Relaxed structures: Nb4SiC2P

In Nb4SiC2P, every Nb atom was replaced by Mo, Hf or W. Each began in the structure of Nb4SiC2P, and the atoms and the lattice relaxed within its symmetry.

Nb4SiC2P (P-6m2), relaxed in AM05 (VASP):
{"group": "P-6m2", "cell": {"a": 3.242, "c": 11.908}, "sites": [["C", "2i", "2/3", "1/3", 0.2539], ["Nb", "2g", 0, 0, 0.3541], ["Nb", "2h", "1/3", "2/3", 0.1567], ["P", "1d", "1/3", "2/3", 0.5], ["Si", "1a", 0, 0, 0]]}

Nb4SiC2P (P-6m2), relaxed in BEEF-vdW (VASP):
{"group": "P-6m2", "cell": {"a": 3.272, "c": 11.932}, "sites": [["C", "2i", "2/3", "1/3", 0.2539], ["Nb", "2g", 0, 0, 0.3539], ["Nb", "2h", "1/3", "2/3", 0.1568], ["P", "1d", "1/3", "2/3", 0.5], ["Si", "1a", 0, 0, 0]]}

Mo4SiC2P (P-6m2), relaxed in AM05 (VASP):
{"group": "P-6m2", "cell": {"a": 3.088, "c": 11.999}, "sites": [["C", "2i", "2/3", "1/3", 0.2541], ["Mo", "2g", 0, 0, 0.3505], ["Mo", "2h", "1/3", "2/3", 0.1618], ["P", "1d", "1/3", "2/3", 0.5], ["Si", "1a", 0, 0, 0]]}

Mo4SiC2P (P-6m2), relaxed in BEEF-vdW (VASP):
{"group": "P-6m2", "cell": {"a": 3.142, "c": 12.023}, "sites": [["C", "2i", "2/3", "1/3", 0.2539], ["Mo", "2g", 0, 0, 0.3507], ["Mo", "2h", "1/3", "2/3", 0.1615], ["P", "1d", "1/3", "2/3", 0.5], ["Si", "1a", 0, 0, 0]]}

Hf4SiC2P (P-6m2), relaxed in PBEsol (our DFT code):
{"group": "P-6m2", "cell": {"a": 3.313, "c": 12.614}, "sites": [["C", "2i", "2/3", "1/3", 0.2595], ["Hf", "2g", 0, 0, 0.3598], ["Hf", "2h", "1/3", "2/3", 0.161], ["P", "1d", "1/3", "2/3", 0.5], ["Si", "1a", 0, 0, 0]]}

Hf4SiC2P (P-6m2), relaxed in AM05 (VASP):
{"group": "P-6m2", "cell": {"a": 3.302, "c": 12.627}, "sites": [["C", "2i", "2/3", "1/3", 0.2598], ["Hf", "2g", 0, 0, 0.3597], ["Hf", "2h", "1/3", "2/3", 0.1615], ["P", "1d", "1/3", "2/3", 0.5], ["Si", "1a", 0, 0, 0]]}

Hf4SiC2P (P-6m2), relaxed in BEEF-vdW (VASP):
{"group": "P-6m2", "cell": {"a": 3.352, "c": 12.659}, "sites": [["C", "2i", "2/3", "1/3", 0.2595], ["Hf", "2g", 0, 0, 0.3603], ["Hf", "2h", "1/3", "2/3", 0.1607], ["P", "1d", "1/3", "2/3", 0.5], ["Si", "1a", 0, 0, 0]]}

W4SiC2P (P-6m2), relaxed in PBEsol (our DFT code):
{"group": "P-6m2", "cell": {"a": 3.118, "c": 11.957}, "sites": [["C", "2i", "2/3", "1/3", 0.2535], ["P", "1d", "1/3", "2/3", 0.5], ["Si", "1a", 0, 0, 0], ["W", "2g", 0, 0, 0.3501], ["W", "2h", "1/3", "2/3", 0.1603]]}

W4SiC2P (P-6m2), relaxed in AM05 (VASP):
{"group": "P-6m2", "cell": {"a": 3.104, "c": 11.971}, "sites": [["C", "2i", "2/3", "1/3", 0.2537], ["P", "1d", "1/3", "2/3", 0.5], ["Si", "1a", 0, 0, 0], ["W", "2g", 0, 0, 0.3503], ["W", "2h", "1/3", "2/3", 0.1601]]}

W4SiC2P (P-6m2), relaxed in BEEF-vdW (VASP):
{"group": "P-6m2", "cell": {"a": 3.154, "c": 11.99}, "sites": [["C", "2i", "2/3", "1/3", 0.2533], ["P", "1d", "1/3", "2/3", 0.5], ["Si", "1a", 0, 0, 0], ["W", "2g", 0, 0, 0.3504], ["W", "2h", "1/3", "2/3", 0.1598]]}

W4SiC2P (P-6m2), held on the lattice of Nb4SiC2P, relaxed in r2SCAN (our DFT code):
{"group": "P-6m2", "cell": {"a": 3.28, "c": 11.851}, "sites": [["C", "2i", "2/3", "1/3", 0.2542], ["P", "1d", "1/3", "2/3", 0.5], ["Si", "1a", 0, 0, 0], ["W", "2g", 0, 0, 0.3472], ["W", "2h", "1/3", "2/3", 0.1647]]}

W4SiC2P (P-6m2), held on the lattice of Nb4SiC2P, relaxed in PBEsol (our DFT code):
{"group": "P-6m2", "cell": {"a": 3.239, "c": 11.882}, "sites": [["C", "2i", "2/3", "1/3", 0.2542], ["P", "1d", "1/3", "2/3", 0.5], ["Si", "1a", 0, 0, 0], ["W", "2g", 0, 0, 0.3485], ["W", "2h", "1/3", "2/3", 0.1647]]}

W4SiC2P (P-6m2), held on the lattice of Nb4SiC2P, relaxed in AM05 (VASP):
{"group": "P-6m2", "cell": {"a": 3.242, "c": 11.908}, "sites": [["C", "2i", "2/3", "1/3", 0.2546], ["P", "1d", "1/3", "2/3", 0.5], ["Si", "1a", 0, 0, 0], ["W", "2g", 0, 0, 0.3484], ["W", "2h", "1/3", "2/3", 0.1657]]}

W4SiC2P (P-6m2), held on the lattice of Nb4SiC2P, relaxed in BEEF-vdW (VASP):
{"group": "P-6m2", "cell": {"a": 3.272, "c": 11.933}, "sites": [["C", "2i", "2/3", "1/3", 0.254], ["P", "1d", "1/3", "2/3", 0.5], ["Si", "1a", 0, 0, 0], ["W", "2g", 0, 0, 0.3482], ["W", "2h", "1/3", "2/3", 0.1637]]}
